Relaxed structures: BiSeBr

Shear strain was applied to BiSeBr between [010] and [100]. The strain is the decrease of the right angle between them, in hundredths of a radian. Indices refer to the conventional cell of the ordered crystal (P21/m). Only the atoms relaxed in the strained cells.

BiSeBr (P21/m), relaxed in PBEsol+D3(BJ) (GPAW):
{"group": "P2_1/m", "cell": {"a": 6.539, "b": 4.057, "c": 7.175, "beta": 111.23}, "sites": [["Bi", "2e", 0.4886, 0.25, 0.2256], ["Br", "2e", 0.218, 0.25, 0.4866], ["Se", "2e", 0.2227, 0.75, 0.9879]]}

BiSeBr (P21/m), +1.12% shear strain between [010] and [100], relaxed in HSE06+D3 (VASP):
{"group": "P-1", "cell": {"a": 4.142, "b": 7.045, "c": 7.325, "alpha": 69.33, "beta": 89.76, "gamma": 89.36}, "sites": [["Bi", "2i", 0.2513, 0.4919, 0.7752], ["Br", "2i", 0.2517, 0.2382, 0.5049], ["Se", "2i", 0.2456, 0.748, 0.9938]]}

BiSeBr (P21/m), +1.12% shear strain between [010] and [100], relaxed in rVV10 (our DFT code):
{"group": "P-1", "cell": {"a": 4.195, "b": 6.808, "c": 7.428, "alpha": 68.69, "beta": 89.77, "gamma": 89.36}, "sites": [["Bi", "2i", 0.2514, 0.4898, 0.7741], ["Br", "2i", 0.2514, 0.2221, 0.514], ["Se", "2i", 0.2456, 0.7677, 0.9911]]}

BiSeBr (P21/m), +1.12% shear strain between [010] and [100], relaxed in r2SCAN+D3(BJ) (our DFT code):
{"group": "P-1", "cell": {"a": 4.135, "b": 6.88, "c": 7.309, "alpha": 69.21, "beta": 89.77, "gamma": 89.36}, "sites": [["Bi", "2i", 0.2513, 0.4903, 0.7746], ["Br", "2i", 0.2514, 0.2293, 0.5089], ["Se", "2i", 0.2455, 0.7574, 0.9928]]}

BiSeBr (P21/m), +1.12% shear strain between [010] and [100], relaxed in PBEsol+D3(BJ) (GPAW):
{"group": "P-1", "cell": {"a": 4.057, "b": 6.541, "c": 7.179, "alpha": 68.73, "beta": 89.77, "gamma": 89.36}, "sites": [["Bi", "2i", 0.2516, 0.4895, 0.7741], ["Br", "2i", 0.2509, 0.2176, 0.5145], ["Se", "2i", 0.2452, 0.7769, 0.9887]]}

BiSeBr (P21/m), +1.12% shear strain between [010] and [100], relaxed in LDA (CP2K):
{"group": "P-1", "cell": {"a": 4.081, "b": 6.673, "c": 7.226, "alpha": 68.63, "beta": 89.77, "gamma": 89.36}, "sites": [["Bi", "2i", 0.2515, 0.4912, 0.773], ["Br", "2i", 0.2513, 0.2192, 0.5154], ["Se", "2i", 0.2453, 0.7668, 0.9905]]}

BiSeBr (P21/m), +2.25% shear strain between [010] and [100], relaxed in HSE06+D3 (VASP):
{"group": "P-1", "cell": {"a": 4.142, "b": 7.046, "c": 7.325, "alpha": 69.32, "beta": 89.53, "gamma": 88.71}, "sites": [["Bi", "2i", 0.2527, 0.492, 0.7752], ["Br", "2i", 0.2534, 0.2382, 0.5048], ["Se", "2i", 0.2411, 0.748, 0.9938]]}

BiSeBr (P21/m), +2.25% shear strain between [010] and [100], relaxed in rVV10 (our DFT code):
{"group": "P-1", "cell": {"a": 4.196, "b": 6.808, "c": 7.428, "alpha": 68.68, "beta": 89.53, "gamma": 88.71}, "sites": [["Bi", "2i", 0.2528, 0.4895, 0.7742], ["Br", "2i", 0.2529, 0.2222, 0.5137], ["Se", "2i", 0.2411, 0.7678, 0.9908]]}

BiSeBr (P21/m), +2.25% shear strain between [010] and [100], relaxed in r2SCAN+D3(BJ) (our DFT code):
{"group": "P-1", "cell": {"a": 4.135, "b": 6.88, "c": 7.309, "alpha": 69.21, "beta": 89.53, "gamma": 88.71}, "sites": [["Bi", "2i", 0.2527, 0.4902, 0.7746], ["Br", "2i", 0.2528, 0.2294, 0.5088], ["Se", "2i", 0.241, 0.7575, 0.9927]]}

BiSeBr (P21/m), +2.25% shear strain between [010] and [100], relaxed in PBEsol+D3(BJ) (GPAW):
{"group": "P-1", "cell": {"a": 4.057, "b": 6.541, "c": 7.179, "alpha": 68.73, "beta": 89.53, "gamma": 88.71}, "sites": [["Bi", "2i", 0.2533, 0.4893, 0.7742], ["Br", "2i", 0.252, 0.2178, 0.5143], ["Se", "2i", 0.2404, 0.777, 0.9884]]}

BiSeBr (P21/m), +2.25% shear strain between [010] and [100], relaxed in LDA (CP2K):
{"group": "P-1", "cell": {"a": 4.082, "b": 6.673, "c": 7.226, "alpha": 68.63, "beta": 89.53, "gamma": 88.71}, "sites": [["Bi", "2i", 0.2529, 0.4912, 0.773], ["Br", "2i", 0.2526, 0.219, 0.5155], ["Se", "2i", 0.2405, 0.7669, 0.9905]]}

BiSeBr (P21/m), +3.38% shear strain between [010] and [100], relaxed in HSE06+D3 (VASP):
{"group": "P-1", "cell": {"a": 4.143, "b": 7.046, "c": 7.325, "alpha": 69.32, "beta": 89.29, "gamma": 88.06}, "sites": [["Bi", "2i", 0.2539, 0.4919, 0.7753], ["Br", "2i", 0.2552, 0.2382, 0.5046], ["Se", "2i", 0.2366, 0.7481, 0.9936]]}

BiSeBr (P21/m), +3.38% shear strain between [010] and [100], relaxed in rVV10 (our DFT code):
{"group": "P-1", "cell": {"a": 4.196, "b": 6.809, "c": 7.428, "alpha": 68.68, "beta": 89.3, "gamma": 88.06}, "sites": [["Bi", "2i", 0.2542, 0.4893, 0.7743], ["Br", "2i", 0.2543, 0.2224, 0.5135], ["Se", "2i", 0.2366, 0.7678, 0.9906]]}

BiSeBr (P21/m), +3.38% shear strain between [010] and [100], relaxed in r2SCAN+D3(BJ) (our DFT code):
{"group": "P-1", "cell": {"a": 4.135, "b": 6.881, "c": 7.309, "alpha": 69.21, "beta": 89.3, "gamma": 88.06}, "sites": [["Bi", "2i", 0.2541, 0.49, 0.7747], ["Br", "2i", 0.2541, 0.2295, 0.5085], ["Se", "2i", 0.2364, 0.7575, 0.9924]]}

BiSeBr (P21/m), +3.38% shear strain between [010] and [100], relaxed in PBEsol+D3(BJ) (GPAW):
{"group": "P-1", "cell": {"a": 4.057, "b": 6.542, "c": 7.179, "alpha": 68.72, "beta": 89.3, "gamma": 88.06}, "sites": [["Bi", "2i", 0.255, 0.4888, 0.7744], ["Br", "2i", 0.2529, 0.218, 0.5138], ["Se", "2i", 0.2356, 0.7772, 0.9878]]}

BiSeBr (P21/m), +3.38% shear strain between [010] and [100], relaxed in LDA (CP2K):
{"group": "P-1", "cell": {"a": 4.082, "b": 6.674, "c": 7.226, "alpha": 68.63, "beta": 89.29, "gamma": 88.06}, "sites": [["Bi", "2i", 0.2544, 0.491, 0.7731], ["Br", "2i", 0.2538, 0.2192, 0.5152], ["Se", "2i", 0.2357, 0.767, 0.9902]]}
